Crystal record: La2Y4Li5Cd (I4/mmm)

La2Y4Li5Cd was derived from LaY2Ag3 (P4/mmm) by replacing 83.3% of the Ag by Li in an ordered pattern, then replacing Ag by Cd.

Structure relaxed by r2SCAN in the program VASP. Relaxed separately: PBEsol (VASP) and the machine-learned potential SevenNet-l3i5.

Computing times, on virtual CPUs of a shared Intel Xeon server
Method | k-points | One run
r2SCAN (VASP) | 6×6×6 | 4.9 min on 16 CPUs
PBEsol (VASP) | 6×6×6 | 2.8 min on 6 CPUs
MVS (VASP) | 6×6×6 | 8 min on 6 CPUs
SevenNet-l3i5 | n/a | under 1 s on 1 CPU
One run is the wall time to compute the 12-atom cell from scratch, at fixed geometry with those k-points, plus any analysis of its bands, orbitals and charges, which differs between methods.

The density of states is a broadened average over interpolated bands, and can be 20% or more from the value at the Fermi level itself.

The crystal is tetragonal, I4/mmm (No. 139), with a = 5.290 Å, c = 23.350 Å. Its sites are Y 8g (0, 1/2, 0.0793); Cd 2b (0, 0, 1/2); Li 2a (0, 0, 0), 4e (0, 0, 0.3381), 4e (0, 0, 0.1611); La 4d (0, 1/2, 1/4).

Method | Formation energy (eV/atom) | Volume per atom (Å³) | Bulk modulus (GPa) | Density of states within 0.4 eV of E_F (states/eV per atom)
r2SCAN | 0.018 | 27.23 | n/a | 1.09
PBEsol | 0.054 | 25.78 | n/a | 1.20
SevenNet-l3i5 | 0.067 | 27.23 | 33 | n/a

It has no band gap in r2SCAN, and the states at the Fermi level are mainly Y d and La d.

At 0 K, SevenNet-l3i5 finds no imaginary vibration in a supercell of 48 atoms.